Relaxed structures: W4SeTe7

In W4SeTe7, every W atom was replaced by Nb or Mo. Each began in the structure of W4SeTe7, and the atoms and the lattice relaxed within its symmetry.

Nb4SeTe7 (Pm), relaxed in rev-vdW-DF2 (VASP):
{"group": "Pm", "cell": {"a": 6.305, "b": 3.63, "c": 13.762, "beta": 90.97}, "sites": [["Nb", "1a", 0.3571, 0, 0.2554], ["Nb", "1a", 0.6714, 0, 0.7487], ["Nb", "1b", 0.1497, 0.5, 0.7488], ["Nb", "1b", 0.8217, 0.5, 0.2558], ["Se", "1a", 0.6803, 0, 0.3739], ["Te", "1a", 0.3235, 0, 0.6168], ["Te", "1a", 0.3329, 0, 0.8806], ["Te", "1a", 0.6677, 0, 0.1143], ["Te", "1b", 0.1657, 0.5, 0.1245], ["Te", "1b", 0.1763, 0.5, 0.385], ["Te", "1b", 0.8219, 0.5, 0.6103], ["Te", "1b", 0.8318, 0.5, 0.886]]}
